Relaxed structures: Sn3GeSi2N8

Biaxial strain was applied to Sn3GeSi2N8 in the (100) plane. Positive strain is tensile. Indices refer to the conventional cell of the ordered crystal (Pm). On the hexagonal axes of the simpler crystal in which Si and Ge aren't told apart, (100) is of the type {10-10}. The atoms and the rest of the lattice relaxed, so that the only stress is the imposed one.

Sn3GeSi2N8 (Pm), relaxed in PBE (VASP):
{"group": "Pm", "cell": {"a": 8.318, "b": 3.204, "c": 8.349, "beta": 119.53}, "sites": [["Ge", "1b", 0.2565, 0.5, 0.4279], ["N", "1a", 0.0485, 0, 0.6843], ["N", "1a", 0.3389, 0, 0.3736], ["N", "1a", 0.6267, 0, 0.9488], ["N", "1a", 0.6694, 0, 0.3329], ["N", "1b", 0.0038, 0.5, 0.2799], ["N", "1b", 0.2801, 0.5, 0.9912], ["N", "1b", 0.3339, 0.5, 0.6782], ["N", "1b", 0.7004, 0.5, 0.7142], ["Si", "1b", 0.1707, 0.5, 0.7529], ["Si", "1b", 0.573, 0.5, 0.8278], ["Sn", "1a", 0.3926, 0, 0.1544], ["Sn", "1a", 0.7654, 0, 0.61], ["Sn", "1a", 0.84, 0, 0.2238]]}

Sn3GeSi2N8 (Pm), -1% biaxial strain in the (100) plane, relaxed in PBE (VASP):
{"group": "Pm", "cell": {"a": 8.265, "b": 3.172, "c": 8.34, "beta": 119.08}, "sites": [["Ge", "1b", 0.4256, 0.5, 0.2572], ["N", "1a", 0.3342, 0, 0.672], ["N", "1a", 0.3738, 0, 0.3426], ["N", "1a", 0.6824, 0, 0.0463], ["N", "1a", 0.9515, 0, 0.6212], ["N", "1b", 0.2754, 0.5, 0.0061], ["N", "1b", 0.6772, 0.5, 0.332], ["N", "1b", 0.719, 0.5, 0.7009], ["N", "1b", 0.991, 0.5, 0.278], ["Si", "1b", 0.7519, 0.5, 0.1688], ["Si", "1b", 0.8284, 0.5, 0.5687], ["Sn", "1a", 0.1536, 0, 0.398], ["Sn", "1a", 0.2238, 0, 0.8422], ["Sn", "1a", 0.6123, 0, 0.766]]}

Sn3GeSi2N8 (Pm), +1% biaxial strain in the (100) plane, relaxed in PBE (VASP):
{"group": "Pm", "cell": {"a": 8.293, "b": 3.236, "c": 8.366, "beta": 119.19}, "sites": [["Ge", "1b", 0.174, 0.5, 0.43], ["N", "1a", 0.0378, 0, 0.3735], ["N", "1a", 0.314, 0, 0.9465], ["N", "1a", 0.6355, 0, 0.6861], ["N", "1a", 0.6648, 0, 0.3316], ["N", "1b", 0.0098, 0.5, 0.7099], ["N", "1b", 0.2825, 0.5, 0.2839], ["N", "1b", 0.3436, 0.5, 0.6793], ["N", "1b", 0.7099, 0.5, 0.9916], ["Si", "1b", 0.2499, 0.5, 0.8273], ["Si", "1b", 0.5815, 0.5, 0.754], ["Sn", "1a", 0.3859, 0, 0.2238], ["Sn", "1a", 0.7676, 0, 0.1547], ["Sn", "1a", 0.8432, 0, 0.6077]]}

Sn3GeSi2N8 (Pm), +2% biaxial strain in the (100) plane, relaxed in PBE (VASP):
{"group": "Pm", "cell": {"a": 8.266, "b": 3.268, "c": 8.337, "beta": 118.29}, "sites": [["Ge", "1b", 0.1763, 0.5, 0.432], ["N", "1a", 0.0405, 0, 0.3736], ["N", "1a", 0.3064, 0, 0.9446], ["N", "1a", 0.6352, 0, 0.6878], ["N", "1a", 0.666, 0, 0.3303], ["N", "1b", 0.0062, 0.5, 0.7062], ["N", "1b", 0.2886, 0.5, 0.2877], ["N", "1b", 0.343, 0.5, 0.6804], ["N", "1b", 0.7093, 0.5, 0.9919], ["Si", "1b", 0.2451, 0.5, 0.8268], ["Si", "1b", 0.5809, 0.5, 0.755], ["Sn", "1a", 0.3878, 0, 0.2237], ["Sn", "1a", 0.7728, 0, 0.1545], ["Sn", "1a", 0.8419, 0, 0.6054]]}

Sn3GeSi2N8 (Pm), +2% biaxial strain in the (100) plane, other dimensions held, relaxed in PBE (VASP):
{"group": "Pm", "cell": {"a": 8.359, "b": 3.268, "c": 8.436, "beta": 119.07}, "sites": [["Ge", "1b", 0.1781, 0.5, 0.4291], ["N", "1a", 0.0429, 0, 0.3688], ["N", "1a", 0.3058, 0, 0.9423], ["N", "1a", 0.6372, 0, 0.6927], ["N", "1a", 0.6659, 0, 0.3316], ["N", "1b", 0.0054, 0.5, 0.703], ["N", "1b", 0.2942, 0.5, 0.2906], ["N", "1b", 0.3425, 0.5, 0.6794], ["N", "1b", 0.7053, 0.5, 0.9947], ["Si", "1b", 0.2444, 0.5, 0.8233], ["Si", "1b", 0.5807, 0.5, 0.7582], ["Sn", "1a", 0.3873, 0, 0.2209], ["Sn", "1a", 0.7713, 0, 0.1577], ["Sn", "1a", 0.839, 0, 0.6078]]}
